Relaxed structures: Ag4SbBi

Superlattices of Ag4SbBi and Ag4InBi were built with (001) interfaces. Each has n planes of Sb and then n of In, and n was varied. Each stands free: its atoms and lattice relaxed, so the two kinds of layer share one in-plane lattice. The two pure crystals are given unstrained, in the same structure.

Ag4SbBi (F-43m), relaxed in r2SCAN+D3(BJ)-ATM:
{"group": "F-43m", "cell": {"a": 7.945}, "sites": [["Ag", "16e", 0.125, 0.125, 0.625], ["Bi", "4c", 0.25, 0.25, 0.25], ["Sb", "4a", 0, 0, 0]]}

Ag8InSbBi2 (P-4m2), 1 + 1 superlattice, relaxed in PBEsol:
{"group": "P-4m2", "cell": {"a": 5.523, "c": 7.966}, "sites": [["Ag", "4j", 0, 0.2495, 0.374], ["Ag", "4k", 0.2483, 0.5, 0.1233], ["Bi", "2g", 0, 0.5, 0.75], ["In", "1a", 0, 0, 0], ["Sb", "1c", 0.5, 0.5, 0.5]]}

Ag8InSbBi2 (P-4m2), 1 + 1 superlattice, relaxed in r2SCAN+D3(BJ)-ATM:
{"group": "P-4m2", "cell": {"a": 5.558, "c": 8.045}, "sites": [["Ag", "4j", 0, 0.2494, 0.3737], ["Ag", "4k", 0.248, 0.5, 0.1229], ["Bi", "2g", 0, 0.5, 0.7516], ["In", "1a", 0, 0, 0], ["Sb", "1c", 0.5, 0.5, 0.5]]}

Ag8InSbBi2 (P-4m2), 2 + 2 superlattice, relaxed in r2SCAN:
{"group": "P-4m2", "cell": {"a": 5.635, "c": 15.994}, "sites": [["Ag", "4j", 0, 0.2492, 0.8139], ["Ag", "4j", 0, 0.2517, 0.3089], ["Ag", "4k", 0.2496, 0.5, 0.9386], ["Ag", "4k", 0.2523, 0.5, 0.4345], ["Bi", "1a", 0, 0, 0], ["Bi", "1d", 0, 0, 0.5], ["Bi", "2f", 0.5, 0.5, 0.2409], ["In", "2g", 0, 0.5, 0.1221], ["Sb", "2g", 0, 0.5, 0.608]]}

Ag8InSbBi2 (P-4m2), 2 + 2 superlattice, relaxed in PBEsol:
{"group": "P-4m2", "cell": {"a": 5.547, "c": 15.808}, "sites": [["Ag", "4j", 0, 0.2489, 0.8137], ["Ag", "4j", 0, 0.251, 0.311], ["Ag", "4k", 0.2501, 0.5, 0.9381], ["Ag", "4k", 0.2508, 0.5, 0.4366], ["Bi", "1a", 0, 0, 0], ["Bi", "1d", 0, 0, 0.5], ["Bi", "2f", 0.5, 0.5, 0.2462], ["In", "2g", 0, 0.5, 0.1222], ["Sb", "2g", 0, 0.5, 0.6245]]}

Ag8InSbBi2 (P-4m2), 2 + 2 superlattice, relaxed in r2SCAN+D3(BJ)-ATM:
{"group": "P-4m2", "cell": {"a": 5.604, "c": 15.9}, "sites": [["Ag", "4j", 0, 0.2493, 0.8137], ["Ag", "4j", 0, 0.2517, 0.3093], ["Ag", "4k", 0.2498, 0.5, 0.9384], ["Ag", "4k", 0.2522, 0.5, 0.4348], ["Bi", "1a", 0, 0, 0], ["Bi", "1d", 0, 0, 0.5], ["Bi", "2f", 0.5, 0.5, 0.2412], ["In", "2g", 0, 0.5, 0.1223], ["Sb", "2g", 0, 0.5, 0.6108]]}

Ag4InBi (F-43m), relaxed in r2SCAN+D3(BJ)-ATM:
{"group": "F-43m", "cell": {"a": 7.906}, "sites": [["Ag", "16e", 0.1253, 0.1253, 0.6253], ["Bi", "4c", 0.25, 0.25, 0.25], ["In", "4a", 0, 0, 0]]}
